Relaxed structures: In5PAs4

Films of In5PAs4 with (100) faces were cut to different thicknesses. Each has the bulk's composition, and bare surfaces. Indices refer to the conventional cell of the ordered crystal (I4/mmm). On the cubic axes of the simpler crystal in which P and As aren't told apart, (100) is of the type {110}. The in-plane lattice was held at the bulk's, and all atoms relaxed.

The (100) surface of In5PAs4 (I4/mmm), 4.0 Å film, relaxed in r2SCAN:
20
Lattice="28.3342 0 0 0 3.9858 0 0 0 14.9854" pbc="T T F"
As 2.858 1.993 6.225
As 25.476 1.993 6.225
As 8.514 1.993 6.302
As 19.82 1.993 6.302
P 14.167 1.993 6.518
In 0 1.993 6.915
In 5.679 1.993 6.981
In 22.655 1.993 6.981
In 11.378 1.993 7.071
In 16.956 1.993 7.071
In 2.789 0 7.914
In 25.545 0 7.914
In 8.488 0 8.005
In 19.846 0 8.005
In 14.167 0 8.07
P 0 0 8.468
As 5.653 0 8.684
As 22.681 0 8.684
As 11.309 0 8.76
As 17.025 0 8.76

The (100) surface of In5PAs4 (I4/mmm), 4.0 Å film, relaxed in PBEsol:
20
Lattice="28.0691 0 0 0 3.9708 0 0 0 14.9854" pbc="T T F"
As 2.823 1.985 6.216
As 25.246 1.985 6.216
As 8.446 1.985 6.311
As 19.623 1.985 6.311
P 14.035 1.985 6.526
In 0 1.985 6.882
In 5.621 1.985 6.95
In 22.448 1.985 6.95
In 11.276 1.985 7.045
In 16.793 1.985 7.045
In 2.759 0 7.941
In 25.311 0 7.941
In 8.414 0 8.036
In 19.656 0 8.036
In 14.035 0 8.104
P 0 0 8.46
As 5.588 0 8.674
As 22.481 0 8.674
As 11.211 0 8.769
As 16.858 0 8.769

The (100) surface of In5PAs4 (I4/mmm), 6.0 Å film, relaxed in r2SCAN:
30
Lattice="28.3342 0 0 0 3.9858 0 0 0 16.9708" pbc="T T F"
As 2.832 1.993 6.544
As 8.542 1.993 6.476
As 19.792 1.993 6.476
As 25.502 1.993 6.544
In 5.704 1.993 6.588
In 11.438 1.993 6.592
In 16.896 1.993 6.592
In 22.631 1.993 6.588
In 0 1.993 6.684
P 14.167 1.993 6.665
P 0 0 8.485
In 2.79 0 8.485
As 5.684 0 8.485
In 8.508 0 8.485
As 11.289 0 8.485
In 14.167 0 8.485
As 17.045 0 8.485
In 19.826 0 8.485
As 22.65 0 8.485
In 25.544 0 8.485
In 0 1.993 10.287
P 14.167 1.993 10.306
As 2.832 1.993 10.427
In 5.704 1.993 10.383
In 11.438 1.993 10.379
In 16.896 1.993 10.379
In 22.631 1.993 10.383
As 25.502 1.993 10.427
As 8.542 1.993 10.494
As 19.792 1.993 10.494

The (100) surface of In5PAs4 (I4/mmm), 6.0 Å film, relaxed in PBEsol:
30
Lattice="28.0691 0 0 0 3.9708 0 0 0 16.9708" pbc="T T F"
As 8.465 1.985 6.483
As 19.604 1.985 6.483
As 2.81 1.985 6.559
In 5.653 1.985 6.581
In 11.331 1.985 6.591
In 16.738 1.985 6.591
In 22.416 1.985 6.581
As 25.259 1.985 6.559
In 0 1.985 6.692
P 14.035 1.985 6.69
P 0 0 8.485
In 2.756 0 8.485
As 5.622 0 8.485
In 8.416 0 8.485
As 11.168 0 8.485
In 14.035 0 8.485
As 16.901 0 8.485
In 19.654 0 8.485
As 22.447 0 8.485
In 25.314 0 8.485
In 0 1.985 10.279
P 14.035 1.985 10.281
As 2.81 1.985 10.412
In 5.653 1.985 10.39
In 11.331 1.985 10.38
In 16.738 1.985 10.38
In 22.416 1.985 10.39
As 25.259 1.985 10.412
As 8.465 1.985 10.488
As 19.604 1.985 10.488
